Relaxed structures: WMoS2Se2

In a sheet of WMoS2Se2, one S atom in 12 (next to 2 Mo and 1 W) was replaced by N, Cl or As. All runs used one cell of 36 atoms, in which the atoms and the in-plane lattice relaxed.

A sheet of WMoS2Se2, relaxed in r2SCAN (our DFT code):
36
Lattice="-5.6287 9.7475 0 -5.6287 -9.7475 0 0 0 16.2692" pbc="T T F"
S -6.562 -8.123 6.525
S -3.757 -6.498 6.524
S -6.562 -4.874 6.525
S -3.757 -3.249 6.524
S -6.562 -1.625 6.525
S -9.385 0 6.524
S -3.757 0 6.524
S -6.562 1.625 6.525
S -3.757 3.249 6.524
S -6.562 4.874 6.525
S -3.757 6.498 6.524
S -6.562 8.123 6.525
W -5.621 -6.498 8.042
W -5.621 -3.249 8.042
W -11.25 0 8.042
W -5.621 0 8.042
W -5.621 3.249 8.042
W -5.621 6.498 8.042
Mo -2.821 -4.874 8.05
Mo -8.45 -1.625 8.05
Mo -2.821 -1.625 8.05
Mo -8.45 1.625 8.05
Mo -2.821 1.625 8.05
Mo -2.821 4.874 8.05
Se -3.754 -6.498 9.74
Se -6.566 -4.874 9.734
Se -3.754 -3.249 9.74
Se -6.566 -1.625 9.734
Se -0.937 -1.625 9.734
Se -9.382 0 9.74
Se -3.754 0 9.74
Se -6.566 1.625 9.734
Se -0.937 1.625 9.734
Se -3.754 3.249 9.74
Se -6.566 4.874 9.734
Se -3.754 6.498 9.74

A sheet of WMoS2Se2, relaxed in r2SCAN+rVV10 (our DFT code):
36
Lattice="-5.6054 9.7072 0 -5.6054 -9.7072 0 0 0 16.2692" pbc="T T F"
S -6.536 -8.089 6.521
S -3.741 -6.471 6.52
S -6.536 -4.854 6.521
S -3.741 -3.236 6.52
S -6.536 -1.618 6.521
S -9.346 0 6.52
S -3.741 0 6.52
S -6.536 1.618 6.521
S -3.741 3.236 6.52
S -6.536 4.854 6.521
S -3.741 6.471 6.52
S -6.536 8.089 6.521
W -5.598 -6.471 8.042
W -5.598 -3.236 8.042
W -11.204 0 8.042
W -5.598 0 8.042
W -5.598 3.236 8.042
W -5.598 6.471 8.042
Mo -2.809 -4.854 8.05
Mo -8.414 -1.618 8.05
Mo -2.809 -1.618 8.05
Mo -8.414 1.618 8.05
Mo -2.809 1.618 8.05
Mo -2.809 4.854 8.05
Se -3.738 -6.471 9.743
Se -6.539 -4.854 9.737
Se -3.738 -3.236 9.743
Se -6.539 -1.618 9.737
Se -0.934 -1.618 9.737
Se -9.343 0 9.743
Se -3.738 0 9.743
Se -6.539 1.618 9.737
Se -0.934 1.618 9.737
Se -3.738 3.236 9.743
Se -6.539 4.854 9.737
Se -3.738 6.471 9.743

A sheet of WMoS2Se2, relaxed in HSE06 (our DFT code):
36
Lattice="-5.575 9.6558 0 -5.575 -9.6558 0 0 0 16.2692" pbc="T T F"
S -3.717 -6.437 6.528
S -6.504 -4.828 6.525
S -3.717 -3.219 6.528
S -6.504 -1.609 6.525
S -0.929 -1.609 6.525
S -9.292 0 6.528
S -3.717 0 6.528
S -6.504 1.609 6.525
S -0.929 1.609 6.525
S -3.717 3.219 6.528
S -6.504 4.828 6.525
S -3.717 6.437 6.528
W -5.568 -6.437 8.043
W -5.568 -3.219 8.043
W -11.143 0 8.043
W -5.568 0 8.043
W -5.568 3.219 8.043
W -5.568 6.437 8.043
Mo -2.793 -4.828 8.051
Mo -8.368 -1.609 8.051
Mo -2.793 -1.609 8.051
Mo -8.368 1.609 8.051
Mo -2.793 1.609 8.051
Mo -2.793 4.828 8.051
Se -6.506 -4.828 9.733
Se -9.29 -3.219 9.735
Se -3.715 -3.219 9.735
Se -6.506 -1.609 9.733
Se -0.931 -1.609 9.733
Se -9.29 0 9.735
Se -3.715 0 9.735
Se -6.506 1.609 9.733
Se -0.931 1.609 9.733
Se -9.29 3.219 9.735
Se -3.715 3.219 9.735
Se -6.506 4.828 9.733

A sheet of WMoS2Se2, relaxed in HSE12s (VASP):
36
Lattice="-5.5565 9.6293 0 -5.5565 -9.6293 0 0 0 16.2692" pbc="T T F"
S -6.481 -8.024 6.535
S -3.705 -6.42 6.537
S -6.481 -4.815 6.535
S -3.705 -3.21 6.537
S -6.481 -1.605 6.535
S -9.262 0 6.537
S -3.705 0 6.537
S -6.481 1.605 6.535
S -3.705 3.21 6.537
S -6.481 4.815 6.535
S -3.705 6.42 6.537
S -6.481 8.024 6.535
W -5.55 -6.42 8.043
W -5.55 -3.21 8.043
W -11.106 0 8.043
W -5.55 0 8.043
W -5.55 3.21 8.043
W -5.55 6.42 8.043
Mo -2.784 -4.815 8.051
Mo -8.341 -1.605 8.051
Mo -2.784 -1.605 8.051
Mo -8.341 1.605 8.051
Mo -2.784 1.605 8.051
Mo -2.784 4.815 8.051
Se -6.484 -4.815 9.723
Se -9.259 -3.21 9.726
Se -3.703 -3.21 9.726
Se -6.484 -1.605 9.723
Se -0.927 -1.605 9.723
Se -9.259 0 9.726
Se -3.703 0 9.726
Se -6.484 1.605 9.723
Se -0.927 1.605 9.723
Se -9.259 3.21 9.726
Se -3.703 3.21 9.726
Se -6.484 4.815 9.723

N substituting for S (next to 2 Mo and 1 W) in a sheet of WMoS2Se2, 1 in 12, spin-polarized, relaxed in r2SCAN (our DFT code):
36
Lattice="-5.6152 9.7189 0 -5.6152 -9.7189 0 0 0 16.2692" pbc="T T F"
S -6.503 -8.129 6.513
S -6.546 -4.86 6.489
S -9.359 -3.183 6.511
S -3.749 -3.242 6.485
S -6.593 -1.598 6.514
S -3.748 0 6.487
S -6.593 1.598 6.514
S -9.359 3.183 6.511
S -3.749 3.242 6.485
S -6.546 4.86 6.489
S -6.503 8.129 6.513
N -9.375 0 7.131
W -5.606 -6.48 8.016
Mo -2.813 -4.867 8.015
W -5.612 -3.238 8.007
Mo -2.812 -1.619 8.014
W -5.607 0 8.016
Mo -2.812 1.619 8.014
W -5.612 3.238 8.007
Mo -2.813 4.867 8.015
W -5.606 6.48 8.016
Mo -8.477 -1.534 8.076
W -11.121 0 8.058
Mo -8.477 1.534 8.076
Se -3.742 -6.478 9.719
Se -6.552 -4.855 9.702
Se -3.745 -3.242 9.701
Se -6.547 -1.621 9.712
Se -0.938 -1.62 9.709
Se -3.737 0 9.707
Se -6.547 1.621 9.712
Se -0.938 1.62 9.709
Se -3.745 3.242 9.701
Se -6.552 4.855 9.702
Se -3.742 6.478 9.719
Se -9.36 0 9.918

N substituting for S (next to 2 Mo and 1 W) in a sheet of WMoS2Se2, 1 in 12, spin-polarized, relaxed in PBEsol (our DFT code):
36
Lattice="-5.5424 9.5943 0 -5.5424 -9.5943 0 0 0 16.2692" pbc="T T F"
S -6.429 -8.022 6.504
S -6.465 -4.798 6.482
S -3.696 -3.2 6.481
S -9.233 -3.15 6.505
S -6.506 -1.581 6.505
S -3.695 0 6.482
S -6.506 1.581 6.505
S -9.233 3.15 6.505
S -3.696 3.2 6.481
S -6.465 4.798 6.482
S -6.429 8.022 6.504
N -9.249 0 7.12
W -5.536 -6.396 8.016
Mo -2.775 -4.802 8.015
W -5.539 -3.197 8.007
Mo -2.775 -1.599 8.014
W -5.536 0 8.016
Mo -2.775 1.599 8.014
W -5.539 3.197 8.007
Mo -2.775 4.802 8.015
W -5.536 6.396 8.016
Mo -8.361 -1.522 8.068
W -10.99 0 8.052
Mo -8.361 1.522 8.068
Se -6.47 -4.794 9.715
Se -9.233 -3.199 9.726
Se -3.693 -3.2 9.713
Se -6.465 -1.601 9.723
Se -0.929 -1.598 9.721
Se -3.686 0 9.717
Se -6.465 1.601 9.723
Se -0.929 1.598 9.721
Se -9.233 3.199 9.726
Se -3.693 3.2 9.713
Se -6.47 4.794 9.715
Se -9.236 0 9.908

N substituting for S (next to 2 Mo and 1 W) in a sheet of WMoS2Se2, 1 in 12, spin-polarized, relaxed in r2SCAN+rVV10 (our DFT code):
36
Lattice="-5.5924 9.6798 0 -5.5924 -9.6798 0 0 0 16.2692" pbc="T T F"
S -6.478 -8.096 6.509
S -6.52 -4.84 6.486
S -9.321 -3.171 6.507
S -3.734 -3.229 6.482
S -6.566 -1.592 6.511
S -3.732 0 6.484
S -6.566 1.592 6.511
S -9.321 3.171 6.507
S -3.734 3.229 6.482
S -6.52 4.84 6.486
S -6.478 8.096 6.509
N -9.337 0 7.126
W -5.583 -6.454 8.017
Mo -2.802 -4.847 8.016
W -5.589 -3.225 8.007
Mo -2.801 -1.613 8.015
W -5.585 0 8.017
Mo -2.801 1.613 8.015
W -5.589 3.225 8.007
Mo -2.802 4.847 8.016
W -5.583 6.454 8.017
Mo -8.441 -1.53 8.076
W -11.079 0 8.058
Mo -8.441 1.53 8.076
Se -3.727 -6.451 9.722
Se -6.526 -4.835 9.706
Se -3.729 -3.229 9.705
Se -6.52 -1.615 9.716
Se -0.935 -1.613 9.713
Se -3.721 0 9.711
Se -6.52 1.615 9.716
Se -0.935 1.613 9.713
Se -3.729 3.229 9.705
Se -6.526 4.835 9.706
Se -3.727 6.451 9.722
Se -9.322 0 9.917

N substituting for S (next to 2 Mo and 1 W) in a sheet of WMoS2Se2, 1 in 12, spin-polarized, relaxed in HSE06 (our DFT code):
36
Lattice="-5.5626 9.6297 0 -5.5626 -9.6297 0 0 0 16.2692" pbc="T T F"
S -6.448 -8.052 6.513
S -6.49 -4.814 6.49
S -9.269 -3.157 6.515
S -3.71 -3.212 6.491
S -6.531 -1.583 6.514
S -3.707 0 6.491
S -6.531 1.583 6.514
S -9.269 3.157 6.515
S -3.71 3.212 6.491
S -6.49 4.814 6.49
S -6.448 8.052 6.513
N -9.283 0 7.131
W -5.556 -6.419 8.017
Mo -2.786 -4.822 8.017
W -5.56 -3.209 8.009
Mo -2.784 -1.604 8.016
W -5.553 0 8.017
Mo -2.784 1.604 8.016
W -5.56 3.209 8.009
Mo -2.786 4.822 8.017
W -5.556 6.419 8.017
Mo -8.394 -1.524 8.074
W -11.025 0 8.058
Mo -8.394 1.524 8.074
Se -6.495 -4.809 9.703
Se -9.267 -3.211 9.714
Se -3.706 -3.212 9.698
Se -6.488 -1.606 9.711
Se -0.933 -1.606 9.71
Se -3.697 0 9.705
Se -6.488 1.606 9.711
Se -0.933 1.606 9.71
Se -9.267 3.211 9.714
Se -3.706 3.212 9.698
Se -6.495 4.809 9.703
Se -9.269 0 9.9

N substituting for S (next to 2 Mo and 1 W) in a sheet of WMoS2Se2, 1 in 12, spin-polarized, relaxed in HSE12s (VASP):
36
Lattice="-5.5433 9.6013 0 -5.5433 -9.6013 0 0 0 16.2692" pbc="T T F"
S -6.425 -8.028 6.522
S -6.466 -4.8 6.5
S -3.698 -3.203 6.5
S -9.238 -3.149 6.524
S -6.507 -1.579 6.523
S -3.695 0 6.5
S -6.507 1.579 6.523
S -9.238 3.149 6.524
S -3.698 3.203 6.5
S -6.466 4.8 6.5
S -6.425 8.028 6.522
N -9.25 0 7.134
W -5.536 -6.4 8.018
Mo -2.777 -4.808 8.018
W -5.541 -3.2 8.009
Mo -2.775 -1.598 8.017
W -5.534 0 8.018
Mo -2.775 1.598 8.017
W -5.541 3.2 8.009
Mo -2.777 4.808 8.018
W -5.536 6.4 8.018
Mo -8.364 -1.522 8.074
W -10.991 0 8.061
Mo -8.364 1.522 8.074
Se -6.471 -4.795 9.694
Se -9.236 -3.202 9.705
Se -3.694 -3.202 9.689
Se -6.465 -1.601 9.701
Se -0.929 -1.602 9.701
Se -3.685 0 9.696
Se -6.465 1.601 9.701
Se -0.929 1.602 9.701
Se -9.236 3.202 9.705
Se -3.694 3.202 9.689
Se -6.471 4.795 9.694
Se -9.239 0 9.886

Cl substituting for S (next to 2 Mo and 1 W) in a sheet of WMoS2Se2, 1 in 12, relaxed in r2SCAN (our DFT code):
36
Lattice="-5.6498 9.7847 0 -5.6498 -9.7847 0 0 0 16.2692" pbc="T T F"
Cl -9.432 0 6.445
S -3.773 -6.503 6.533
S -6.58 -4.899 6.539
S -3.769 -3.26 6.542
S -6.57 -1.643 6.53
S -0.951 -1.636 6.531
S -3.783 0 6.542
S -6.57 1.643 6.53
S -0.951 1.636 6.531
S -3.769 3.26 6.542
S -6.58 4.899 6.539
S -3.773 6.503 6.533
W -5.645 -6.533 8.047
W -5.647 -3.264 8.046
Mo -8.448 -1.68 8.042
W -5.661 0 8.048
W -0.051 0 8.045
Mo -8.448 1.68 8.042
W -5.647 3.264 8.046
W -5.645 6.533 8.047
Mo -8.472 -4.89 8.052
Mo -2.825 -1.624 8.054
Mo -2.825 1.624 8.054
Mo -8.472 4.89 8.052
Se -6.586 -4.898 9.734
Se -9.412 -3.262 9.737
Se -3.767 -3.261 9.738
Se -6.594 -1.639 9.736
Se -0.944 -1.623 9.739
Se -9.413 0 9.67
Se -3.779 0 9.735
Se -6.594 1.639 9.736
Se -0.944 1.623 9.739
Se -9.412 3.262 9.737
Se -3.767 3.261 9.738
Se -6.586 4.898 9.734

Cl substituting for S (next to 2 Mo and 1 W) in a sheet of WMoS2Se2, 1 in 12, relaxed in PBEsol (our DFT code):
36
Lattice="-5.5607 9.6313 0 -5.5607 -9.6313 0 0 0 16.2692" pbc="T T F"
S -3.71 -6.404 6.516
S -6.48 -4.821 6.525
S -3.704 -3.209 6.529
S -6.471 -1.618 6.512
S -0.938 -1.608 6.516
Cl -9.279 0 6.451
S -3.723 0 6.528
S -6.471 1.618 6.512
S -0.938 1.608 6.516
S -3.704 3.209 6.529
S -6.48 4.821 6.525
S -3.71 6.404 6.516
W -5.555 -6.432 8.045
Mo -8.34 -4.806 8.049
W -5.559 -3.21 8.043
Mo -8.318 -1.65 8.042
W -5.577 0 8.046
W -0.042 0 8.044
Mo -8.318 1.65 8.042
W -5.559 3.21 8.043
Mo -8.34 4.806 8.049
W -5.555 6.432 8.045
Mo -2.778 -1.595 8.05
Mo -2.778 1.595 8.05
Se -6.486 -4.818 9.747
Se -9.261 0 9.703
Se -3.719 0 9.749
Se -6.486 4.818 9.747
Se -9.262 -3.209 9.752
Se -3.704 -3.209 9.752
Se -6.492 -1.614 9.752
Se -0.929 -1.597 9.752
Se -6.492 1.614 9.752
Se -0.929 1.597 9.752
Se -9.262 3.209 9.752
Se -3.704 3.209 9.752

Cl substituting for S (next to 2 Mo and 1 W) in a sheet of WMoS2Se2, 1 in 12, relaxed in r2SCAN+rVV10 (our DFT code):
36
Lattice="-5.6236 9.7389 0 -5.6236 -9.7389 0 0 0 16.2692" pbc="T T F"
Cl -9.388 0 6.442
S -3.755 -6.474 6.527
S -6.55 -4.875 6.534
S -3.75 -3.245 6.537
S -6.541 -1.635 6.524
S -0.946 -1.628 6.526
S -3.766 0 6.537
S -6.541 1.635 6.524
S -0.946 1.628 6.526
S -3.75 3.245 6.537
S -6.55 4.875 6.534
S -3.755 6.474 6.527
W -5.619 -6.503 8.047
W -5.622 -3.248 8.046
Mo -8.409 -1.672 8.043
W -5.637 0 8.048
W -0.05 0 8.046
Mo -8.409 1.672 8.043
W -5.622 3.248 8.046
W -5.619 6.503 8.047
Mo -8.433 -4.865 8.052
Mo -2.81 -1.616 8.054
Mo -2.81 1.616 8.054
Mo -8.433 4.865 8.052
Se -6.556 -4.874 9.738
Se -9.369 -3.247 9.742
Se -3.749 -3.246 9.742
Se -6.563 -1.632 9.741
Se -0.94 -1.616 9.743
Se -9.369 0 9.678
Se -3.762 0 9.739
Se -6.563 1.632 9.741
Se -0.94 1.616 9.743
Se -9.369 3.247 9.742
Se -3.749 3.246 9.742
Se -6.556 4.874 9.738

Cl substituting for S (next to 2 Mo and 1 W) in a sheet of WMoS2Se2, 1 in 12, relaxed in HSE06 (our DFT code):
36
Lattice="-5.5946 9.6925 0 -5.5946 -9.6925 0 0 0 16.2692" pbc="T T F"
S -3.733 -6.438 6.534
S -6.52 -4.852 6.539
S -3.728 -3.229 6.545
S -6.507 -1.629 6.527
S -0.945 -1.621 6.531
Cl -9.335 0 6.46
S -3.743 0 6.546
S -6.507 1.629 6.527
S -0.945 1.621 6.531
S -3.728 3.229 6.545
S -6.52 4.852 6.539
S -3.733 6.438 6.534
W -5.59 -6.471 8.047
W -5.593 -3.233 8.047
Mo -8.367 -1.666 8.041
W -5.61 0 8.047
W -0.05 0 8.045
Mo -8.367 1.666 8.041
W -5.593 3.233 8.047
W -5.59 6.471 8.047
Mo -8.389 -4.844 8.053
Mo -2.795 -1.609 8.055
Mo -2.795 1.609 8.055
Mo -8.389 4.844 8.053
Se -6.525 -4.851 9.734
Se -9.317 -3.232 9.733
Se -3.727 -3.23 9.735
Se -6.534 -1.625 9.735
Se -0.937 -1.608 9.738
Se -9.318 0 9.673
Se -3.741 0 9.73
Se -6.534 1.625 9.735
Se -0.937 1.608 9.738
Se -9.317 3.232 9.733
Se -3.727 3.23 9.735
Se -6.525 4.851 9.734

As substituting for S (next to 2 Mo and 1 W) in a sheet of WMoS2Se2, 1 in 12, relaxed in r2SCAN (our DFT code):
36
Lattice="-5.6481 9.7804 0 -5.6481 -9.7804 0 0 0 16.2692" pbc="T T F"
As -9.401 0 6.33
S -3.777 -6.509 6.529
S -6.586 -4.887 6.541
S -3.771 -3.264 6.54
S -6.579 -1.63 6.538
S -0.942 -1.633 6.538
S -3.757 0 6.537
S -6.579 1.63 6.538
S -0.942 1.633 6.538
S -3.771 3.264 6.54
S -6.586 4.887 6.541
S -3.777 6.509 6.529
W -5.642 -6.518 8.047
W -5.64 -3.257 8.05
Mo -8.482 -1.647 8.045
W -5.626 0 8.044
W 0 0 8.041
Mo -8.482 1.647 8.045
W -5.64 3.257 8.05
W -5.642 6.518 8.047
Mo -2.832 -4.891 8.061
Mo -2.831 -1.635 8.061
Mo -2.831 1.635 8.061
Mo -2.832 4.891 8.061
Se -6.588 -8.146 9.737
Se -3.774 -6.515 9.746
Se -6.587 -4.89 9.736
Se -3.768 -3.261 9.744
Se -6.586 -1.624 9.732
Se -9.412 0 9.704
Se -3.764 0 9.743
Se -6.586 1.624 9.732
Se -3.768 3.261 9.744
Se -6.587 4.89 9.736
Se -3.774 6.515 9.746
Se -6.588 8.146 9.737

As substituting for S (next to 2 Mo and 1 W) in a sheet of WMoS2Se2, 1 in 12, relaxed in PBEsol (our DFT code):
36
Lattice="-5.557 9.6229 0 -5.557 -9.6229 0 0 0 16.2692" pbc="T T F"
As -9.254 0 6.279
S -6.482 -4.815 6.525
S -9.262 -3.203 6.52
S -3.705 -3.208 6.523
S -6.486 -1.604 6.522
S -0.925 -1.602 6.52
S -3.708 0 6.526
S -6.486 1.604 6.522
S -0.925 1.602 6.52
S -9.262 3.203 6.52
S -3.705 3.208 6.523
S -6.482 4.815 6.525
W -5.548 -6.422 8.049
W -5.55 -3.207 8.049
W -11.107 0 8.045
W -5.556 0 8.049
W -5.55 3.207 8.049
W -5.548 6.422 8.049
Mo -2.787 -4.813 8.057
Mo -8.341 -1.606 8.057
Mo -2.783 -1.605 8.057
Mo -8.341 1.606 8.057
Mo -2.783 1.605 8.057
Mo -2.787 4.813 8.057
Se -6.484 -4.814 9.748
Se -9.26 0 9.734
Se -6.484 4.814 9.748
Se -3.704 -6.413 9.76
Se -3.703 -3.208 9.756
Se -6.481 -1.606 9.754
Se -0.93 -1.604 9.754
Se -3.706 0 9.752
Se -6.481 1.606 9.754
Se -0.93 1.604 9.754
Se -3.703 3.208 9.756
Se -3.704 6.413 9.76

As substituting for S (next to 2 Mo and 1 W) in a sheet of WMoS2Se2, 1 in 12, relaxed in HSE06 (our DFT code):
36
Lattice="-5.5804 9.663 0 -5.5804 -9.663 0 0 0 16.2692" pbc="T T F"
As -9.29 0 6.3
S -3.721 -6.444 6.529
S -6.51 -4.834 6.535
S -3.721 -3.222 6.533
S -6.51 -1.612 6.531
S -0.931 -1.61 6.53
S -3.722 0 6.535
S -6.51 1.612 6.531
S -0.931 1.61 6.53
S -3.721 3.222 6.533
S -6.51 4.834 6.535
S -3.721 6.444 6.529
W -11.158 0 8.046
W -5.574 0 8.05
W -5.57 -6.446 8.05
Mo -2.8 -4.833 8.061
W -5.572 -3.221 8.051
Mo -8.376 -1.616 8.058
Mo -2.797 -1.612 8.06
Mo -8.376 1.616 8.058
Mo -2.797 1.612 8.06
W -5.572 3.221 8.051
Mo -2.8 4.833 8.061
W -5.57 6.446 8.05
Se -3.721 -6.439 9.748
Se -6.512 -4.834 9.736
Se -3.719 -3.222 9.744
Se -6.508 -1.61 9.741
Se -0.934 -1.613 9.741
Se -9.299 0 9.719
Se -3.721 0 9.74
Se -6.508 1.61 9.741
Se -0.934 1.613 9.741
Se -3.719 3.222 9.744
Se -6.512 4.834 9.736
Se -3.721 6.439 9.748
